Relaxed structures: CaSbO2Cl

Biaxial strain was applied to CaSbO2Cl in the (001) plane. Positive strain is tensile. The atoms and the rest of the lattice relaxed, so that the only stress is the imposed one.

CaSbO2Cl (P21/m), -2% biaxial strain in the (001) plane, relaxed in r2SCAN (our DFT code):
{"group": "P2_1/m", "cell": {"a": 6.323, "b": 3.941, "c": 7.737, "beta": 104.91}, "sites": [["Ca", "2e", 0.1845, 0.75, 0.4291], ["Cl", "2e", 0.433, 0.25, 0.673], ["O", "2e", 0.0039, 0.25, 0.3416], ["O", "2e", 0.0292, 0.25, 0.9102], ["Sb", "2e", 0.169, 0.75, 0.9089]]}

CaSbO2Cl (P21/m), -2% biaxial strain in the (001) plane, relaxed in PBEsol (our DFT code):
{"group": "P2_1/m", "cell": {"a": 6.227, "b": 3.937, "c": 7.676, "beta": 104.8}, "sites": [["Ca", "2e", 0.1834, 0.75, 0.4272], ["Cl", "2e", 0.4323, 0.25, 0.6768], ["O", "2e", 0.0048, 0.25, 0.3447], ["O", "2e", 0.0292, 0.25, 0.9085], ["Sb", "2e", 0.1737, 0.75, 0.9082]]}

CaSbO2Cl (P21/m), -2% biaxial strain in the (001) plane, relaxed in PBEsol+D3(BJ) (VASP):
{"group": "P2_1/m", "cell": {"a": 6.053, "b": 3.918, "c": 7.616, "beta": 105.22}, "sites": [["Ca", "2e", 0.1824, 0.75, 0.4259], ["Cl", "2e", 0.431, 0.25, 0.6791], ["O", "2e", 0.0032, 0.25, 0.3425], ["O", "2e", 0.0342, 0.25, 0.9111], ["Sb", "2e", 0.183, 0.75, 0.9128]]}

CaSbO2Cl (P21/m), -1% biaxial strain in the (001) plane, relaxed in r2SCAN (our DFT code):
{"group": "P2_1/m", "cell": {"a": 6.387, "b": 3.981, "c": 7.677, "beta": 104.86}, "sites": [["Ca", "2e", 0.184, 0.75, 0.4287], ["Cl", "2e", 0.4325, 0.25, 0.6722], ["O", "2e", 0.0059, 0.25, 0.3421], ["O", "2e", 0.0315, 0.25, 0.9114], ["Sb", "2e", 0.167, 0.75, 0.9094]]}

CaSbO2Cl (P21/m), -1% biaxial strain in the (001) plane, relaxed in PBEsol (our DFT code):
{"group": "P2_1/m", "cell": {"a": 6.29, "b": 3.977, "c": 7.616, "beta": 104.75}, "sites": [["Ca", "2e", 0.1828, 0.75, 0.4268], ["Cl", "2e", 0.4321, 0.25, 0.6761], ["O", "2e", 0.0068, 0.25, 0.3452], ["O", "2e", 0.0317, 0.25, 0.9096], ["Sb", "2e", 0.1716, 0.75, 0.9087]]}

CaSbO2Cl (P21/m), -1% biaxial strain in the (001) plane, relaxed in PBEsol+D3(BJ) (VASP):
{"group": "P2_1/m", "cell": {"a": 6.114, "b": 3.958, "c": 7.555, "beta": 105.1}, "sites": [["Ca", "2e", 0.1818, 0.75, 0.4253], ["Cl", "2e", 0.4307, 0.25, 0.6783], ["O", "2e", 0.0053, 0.25, 0.3432], ["O", "2e", 0.0367, 0.25, 0.9122], ["Sb", "2e", 0.1807, 0.75, 0.9131]]}

CaSbO2Cl (P21/m), +1% biaxial strain in the (001) plane, relaxed in r2SCAN (our DFT code):
{"group": "P2_1/m", "cell": {"a": 6.516, "b": 4.062, "c": 7.568, "beta": 104.87}, "sites": [["Ca", "2e", 0.1833, 0.75, 0.4287], ["Cl", "2e", 0.432, 0.25, 0.6707], ["O", "2e", 0.0094, 0.25, 0.3433], ["O", "2e", 0.0352, 0.25, 0.9133], ["Sb", "2e", 0.1629, 0.75, 0.9103]]}

CaSbO2Cl (P21/m), +1% biaxial strain in the (001) plane, relaxed in PBEsol (our DFT code):
{"group": "P2_1/m", "cell": {"a": 6.417, "b": 4.058, "c": 7.507, "beta": 104.79}, "sites": [["Ca", "2e", 0.1819, 0.75, 0.4268], ["Cl", "2e", 0.4324, 0.25, 0.6749], ["O", "2e", 0.0106, 0.25, 0.3466], ["O", "2e", 0.0355, 0.25, 0.9115], ["Sb", "2e", 0.1673, 0.75, 0.9096]]}

CaSbO2Cl (P21/m), +1% biaxial strain in the (001) plane, relaxed in PBEsol+D3(BJ) (VASP):
{"group": "P2_1/m", "cell": {"a": 6.237, "b": 4.038, "c": 7.444, "beta": 104.97}, "sites": [["Ca", "2e", 0.1811, 0.75, 0.4249], ["Cl", "2e", 0.4308, 0.25, 0.6773], ["O", "2e", 0.0096, 0.25, 0.3447], ["O", "2e", 0.0405, 0.25, 0.914], ["Sb", "2e", 0.1759, 0.75, 0.9134]]}

CaSbO2Cl (P21/m), +2% biaxial strain in the (001) plane, relaxed in r2SCAN (our DFT code):
{"group": "P2_1/m", "cell": {"a": 6.581, "b": 4.102, "c": 7.519, "beta": 104.94}, "sites": [["Ca", "2e", 0.1831, 0.75, 0.4289], ["Cl", "2e", 0.4319, 0.25, 0.67], ["O", "2e", 0.011, 0.25, 0.344], ["O", "2e", 0.0366, 0.25, 0.914], ["Sb", "2e", 0.1607, 0.75, 0.9108]]}

CaSbO2Cl (P21/m), +2% biaxial strain in the (001) plane, relaxed in PBEsol (our DFT code):
{"group": "P2_1/m", "cell": {"a": 6.481, "b": 4.098, "c": 7.459, "beta": 104.88}, "sites": [["Ca", "2e", 0.1817, 0.75, 0.4271], ["Cl", "2e", 0.4327, 0.25, 0.6744], ["O", "2e", 0.0123, 0.25, 0.3473], ["O", "2e", 0.0371, 0.25, 0.9122], ["Sb", "2e", 0.165, 0.75, 0.9101]]}

CaSbO2Cl (P21/m), +2% biaxial strain in the (001) plane, relaxed in PBEsol+D3(BJ) (VASP):
{"group": "P2_1/m", "cell": {"a": 6.299, "b": 4.078, "c": 7.395, "beta": 104.98}, "sites": [["Ca", "2e", 0.1809, 0.75, 0.4249], ["Cl", "2e", 0.4311, 0.25, 0.6769], ["O", "2e", 0.0116, 0.25, 0.3456], ["O", "2e", 0.0419, 0.25, 0.9146], ["Sb", "2e", 0.1734, 0.75, 0.9135]]}

CaSbO2Cl (P21/m), +2% biaxial strain in the (001) plane, other dimensions held, relaxed in r2SCAN (our DFT code):
{"group": "P2_1/m", "cell": {"a": 6.581, "b": 4.102, "c": 7.63, "beta": 105.13}, "sites": [["Ca", "2e", 0.1832, 0.75, 0.43], ["Cl", "2e", 0.4324, 0.25, 0.6688], ["O", "2e", 0.0105, 0.25, 0.343], ["O", "2e", 0.0347, 0.25, 0.914], ["Sb", "2e", 0.1592, 0.75, 0.91]]}

CaSbO2Cl (P21/m), +2% biaxial strain in the (001) plane, other dimensions held, relaxed in PBEsol (our DFT code):
{"group": "P2_1/m", "cell": {"a": 6.481, "b": 4.098, "c": 7.569, "beta": 105.03}, "sites": [["Ca", "2e", 0.1817, 0.75, 0.428], ["Cl", "2e", 0.4331, 0.25, 0.673], ["O", "2e", 0.0116, 0.25, 0.3464], ["O", "2e", 0.035, 0.25, 0.912], ["Sb", "2e", 0.1634, 0.75, 0.9092]]}

CaSbO2Cl (P21/m), +2% biaxial strain in the (001) plane, other dimensions held, relaxed in PBEsol+D3(BJ) (VASP):
{"group": "P2_1/m", "cell": {"a": 6.299, "b": 4.078, "c": 7.508, "beta": 105.3}, "sites": [["Ca", "2e", 0.1809, 0.75, 0.4262], ["Cl", "2e", 0.4323, 0.25, 0.6761], ["O", "2e", 0.0106, 0.25, 0.3448], ["O", "2e", 0.0397, 0.25, 0.9143], ["Sb", "2e", 0.1719, 0.75, 0.9131]]}
